Relaxed structures: AgCu

Films of AgCu with (11-20) faces were cut to different thicknesses. Each has the bulk's composition, and bare surfaces. Indices refer to the conventional cell of the ordered crystal (R-3m). On the cubic axes of the simpler crystal in which Cu and Ag aren't told apart, (11-20) is of the type {110}. The in-plane lattice was held at the bulk's, and all atoms relaxed.

The (11-20) surface of AgCu (R-3m), 5.5 Å film, relaxed in r2SCAN (VASP):
8
Lattice="4.6545 -0.0004 0 -1.6546 4.5135 0 0 0 17.1259" pbc="T T F"
Ag -0.827 2.257 6.441
Cu 2.327 0 6.821
Ag 0 0 7.817
Cu 1.5 2.257 7.789
Cu 2.327 0 9.337
Ag -0.827 2.257 9.309
Cu 1.5 2.257 10.305
Ag 0 0 10.685

The (11-20) surface of AgCu (R-3m), 5.5 Å film, relaxed in PBEsol (VASP):
8
Lattice="4.6188 0.0032 0 -1.6384 4.4694 0 0 0 17.1259" pbc="T T F"
Ag -0.819 2.235 6.468
Cu 2.309 0.002 6.813
Ag 0 0 7.826
Cu 1.49 2.236 7.806
Cu 2.309 0.002 9.32
Ag -0.819 2.235 9.3
Cu 1.49 2.236 10.313
Ag 0 0 10.658

The (11-20) surface of AgCu (R-3m), 6.9 Å film, relaxed in r2SCAN (VASP):
10
Lattice="4.6545 -0.0004 0 -1.6546 4.5135 0 0 0 18.5013" pbc="T T F"
Ag -0.827 2.257 6.434
Cu 2.327 0 6.793
Ag 0 0 7.804
Cu 1.5 2.257 7.901
Cu 2.327 0 9.251
Ag -0.827 2.257 9.251
Cu 1.5 2.257 10.6
Ag 0 0 10.697
Cu 2.327 0 11.708
Ag -0.827 2.257 12.068

The (11-20) surface of AgCu (R-3m), 6.9 Å film, relaxed in PBEsol (VASP):
10
Lattice="4.6188 0.0032 0 -1.6384 4.4694 0 0 0 18.5013" pbc="T T F"
Ag -0.819 2.235 6.464
Cu 2.309 0.002 6.796
Ag 0 0 7.821
Cu 1.49 2.236 7.908
Cu 2.309 0.002 9.251
Ag -0.819 2.235 9.251
Cu 1.49 2.236 10.593
Ag 0 0 10.68
Cu 2.309 0.002 11.705
Ag -0.819 2.235 12.037

The (11-20) surface of AgCu (R-3m), 8.3 Å film, relaxed in r2SCAN (VASP):
12
Lattice="4.6545 -0.0004 0 -1.6546 4.5135 0 0 0 19.8766" pbc="T T F"
Ag -0.827 2.257 6.413
Cu 2.327 0 6.838
Ag 0 0 7.795
Cu 1.5 2.257 7.89
Ag -0.827 2.257 9.227
Cu 2.327 0 9.329
Cu 1.5 2.257 10.547
Ag 0 0 10.65
Cu 2.327 0 11.987
Ag -0.827 2.257 12.081
Cu 1.5 2.257 13.038
Ag 0 0 13.464

The (11-20) surface of AgCu (R-3m), 8.3 Å film, relaxed in PBEsol (VASP):
12
Lattice="4.6188 0.0032 0 -1.6384 4.4694 0 0 0 19.8766" pbc="T T F"
Ag -0.819 2.235 6.452
Cu 2.309 0.002 6.84
Ag 0 0 7.819
Cu 1.49 2.236 7.898
Ag -0.819 2.235 9.235
Cu 2.309 0.002 9.327
Cu 1.49 2.236 10.55
Ag 0 0 10.642
Cu 2.309 0.002 11.979
Ag -0.819 2.235 12.058
Cu 1.49 2.236 13.037
Ag 0 0 13.424

The (11-20) surface of AgCu (R-3m), 9.6 Å film, relaxed in r2SCAN (VASP):
14
Lattice="4.6545 -0.0004 0 -1.6546 4.5135 0 0 0 21.2519" pbc="T T F"
Ag -0.827 2.257 6.422
Cu 2.327 0 6.836
Ag 0 0 7.79
Cu 1.5 2.257 7.912
Ag -0.827 2.257 9.225
Cu 2.327 0 9.328
Ag 0 0 10.626
Cu 1.5 2.257 10.626
Cu 2.327 0 11.924
Ag -0.827 2.257 12.027
Cu 1.5 2.257 13.34
Ag 0 0 13.462
Cu 2.327 0 14.416
Ag -0.827 2.257 14.83

The (11-20) surface of AgCu (R-3m), 9.6 Å film, relaxed in PBEsol (VASP):
14
Lattice="4.6188 0.0032 0 -1.6384 4.4694 0 0 0 21.2519" pbc="T T F"
Ag -0.819 2.235 6.467
Cu 2.309 0.002 6.845
Ag 0 0 7.821
Cu 1.49 2.236 7.928
Ag -0.819 2.235 9.239
Cu 2.309 0.002 9.329
Ag 0 0 10.626
Cu 1.49 2.236 10.626
Cu 2.309 0.002 11.923
Ag -0.819 2.235 12.013
Cu 1.49 2.236 13.324
Ag 0 0 13.43
Cu 2.309 0.002 14.407
Ag -0.819 2.235 14.785
